Relaxed structures: Pb2HfTiO6

In Pb2HfTiO6, every Ti atom was replaced by Zr, Ru or Sn. Each began in the structure of Pb2HfTiO6, and the atoms and the lattice relaxed within its symmetry.

Pb2HfRuO6 (P4/mmm), spin-polarized, unstable to distortion according to a learned potential, relaxed in r2SCAN:
{"group": "P4/mmm", "cell": {"a": 4.054, "c": 8.079}, "sites": [["Hf", "1c", 0.5, 0.5, 0], ["O", "2e", 0, 0.5, 0.5], ["O", "2f", 0, 0.5, 0], ["O", "2h", 0.5, 0.5, 0.2571], ["Pb", "2g", 0, 0, 0.26], ["Ru", "1d", 0.5, 0.5, 0.5]]}

Pb2HfRuO6 (P4/mmm), spin-polarized, unstable to distortion according to a learned potential, relaxed in PBEsol (doubtful):
{"group": "P4/mmm", "cell": {"a": 4.02, "c": 8.07}, "sites": [["Hf", "1c", 0.5, 0.5, 0], ["O", "2e", 0, 0.5, 0.5], ["O", "2f", 0, 0.5, 0], ["O", "2h", 0.5, 0.5, 0.2566], ["Pb", "2g", 0, 0, 0.2578], ["Ru", "1d", 0.5, 0.5, 0.5]]}

Pb2HfSnO6 (P4/mmm), unstable to distortion according to a learned potential, relaxed in r2SCAN:
{"group": "P4/mmm", "cell": {"a": 4.116, "c": 8.164}, "sites": [["Hf", "1c", 0.5, 0.5, 0], ["O", "2e", 0, 0.5, 0.5], ["O", "2f", 0, 0.5, 0], ["O", "2h", 0.5, 0.5, 0.2528], ["Pb", "2g", 0, 0, 0.2535], ["Sn", "1d", 0.5, 0.5, 0.5]]}
